Relaxed structures: CdTe

In CdTe, a fraction x of the Te atoms was replaced by Se. Every composition used one cell of 8 atoms with 4 of these sites, and the atoms and the lattice relaxed.

CdTe (F-43m), relaxed in PBE+D3(BJ) (CP2K):
{"group": "F-43m", "cell": {"a": 6.553}, "sites": [["Cd", "4a", 0, 0, 0], ["Te", "4c", 0.25, 0.25, 0.25]]}

Cd4Te3Se (P-43m), relaxed in PBE (our DFT code):
{"group": "P-43m", "cell": {"a": 6.513}, "sites": [["Cd", "4e", 0.2414, 0.2414, 0.7586], ["Se", "1a", 0, 0, 0], ["Te", "3c", 0, 0.5, 0.5]]}

Cd2TeSe (P-4m2), relaxed in PBE (our DFT code):
{"group": "P-4m2", "cell": {"a": 4.535, "c": 6.398}, "sites": [["Cd", "2g", 0, 0.5, 0.2671], ["Se", "1c", 0.5, 0.5, 0.5], ["Te", "1a", 0, 0, 0]]}

Cd2TeSe (P-4m2), relaxed in PBE+D3(BJ) (CP2K):
{"group": "P-4m2", "cell": {"a": 4.494, "c": 6.332}, "sites": [["Cd", "2g", 0, 0.5, 0.2678], ["Se", "1c", 0.5, 0.5, 0.5], ["Te", "1a", 0, 0, 0]]}

Cd4TeSe3 (P-43m), relaxed in PBE (our DFT code):
{"group": "P-43m", "cell": {"a": 6.302}, "sites": [["Cd", "4e", 0.2584, 0.2584, 0.7416], ["Se", "3c", 0, 0.5, 0.5], ["Te", "1a", 0, 0, 0]]}

Cd4TeSe3 (P-43m), relaxed in PBE+D3(BJ) (CP2K):
{"group": "P-43m", "cell": {"a": 6.246}, "sites": [["Cd", "4e", 0.2587, 0.2587, 0.7413], ["Se", "3c", 0, 0.5, 0.5], ["Te", "1a", 0, 0, 0]]}
